Ta3VW4 (Cmmm)

This crystal was built from Ta3NbW4 (Cmmm; itself made from Ta by substitution) by replacing Nb by V.

r2SCAN: meta-GGA DFT (our DFT code), gave the structure
PBEsol: plane-wave DFT (our DFT code), relaxed for itself

Computing times, on virtual CPUs of a shared AMD EPYC server
Method | k-points | One run
r2SCAN (our DFT code) | 7×7×8 | 65 s on 1 CPU
PBEsol (our DFT code) | 7×7×8 | 36 s on 1 CPU
OFR2 (VASP) | 7×7×8 | not given
r2SCAN+D3(BJ)-ATM (our DFT code) | 7×7×8 | 35 s on 1 CPU
HSE06 (our DFT code) | 6×6×7 | 47 s on 6 CPUs
HISS+SOC (our DFT code) | 6×6×7 | 2.5 min on 16 CPUs
One run is the wall time to compute the 8-atom cell from scratch, at fixed geometry with those k-points, plus any analysis of its bands, orbitals and charges, which differs between methods.

The resistivity is only the part that phonons cause in a perfect, ordered crystal, by the Boltzmann equation with harmonic phonons and no thermal expansion. In tests, half of 74 compounds measured 1.1 to 2 times r2SCAN's value, or 1.2 to 2.1 times PBEsol's, in part from their defects. A quarter measured more, carbides often several times as much, and a few about a third less than was computed. Spin-orbit coupling is left out, and can matter with Ta or W: in tests with Ta, W, Re, Ir and Pt, leaving it out put the resistivity 4 to 36% low. The mean over directions is the inverse of the mean conductivity, and is near a polycrystal's value.

Property | Method and value
Formation energy (eV/atom) | r2SCAN gives −0.054, PBEsol gives −0.060
Volume per atom (Å³) | r2SCAN gives 16.25, PBEsol gives 15.97
Resistivity from phonons at 300 K (mean over directions), in μΩ cm | r2SCAN gives 8.40, PBEsol gives 6.88
Bulk modulus (GPa) | PBEsol gives 261

It has no band gap in r2SCAN, and the states at the Fermi level are mainly W d and Ta d. It has none in HSE06 or HISS+SOC either.

At 0 K, r2SCAN finds no imaginary vibration in a supercell of 96 atoms.

data_Ta3VW4
_symmetry_space_group_name_H-M 'Cmmm'
_symmetry_Int_Tables_number 65
_cell_length_a 6.384
_cell_length_b 9.07
_cell_length_c 4.489
_cell_angle_alpha 90
_cell_angle_beta 90
_cell_angle_gamma 90
loop_
_atom_site_label
_atom_site_fract_x
_atom_site_fract_y
_atom_site_fract_z
V1 0 0.5 0.5
Ta1 0 0.2502 0
Ta2 0 0 0.5
W1 0.256 0 0
W2 0.25 0.25 0.5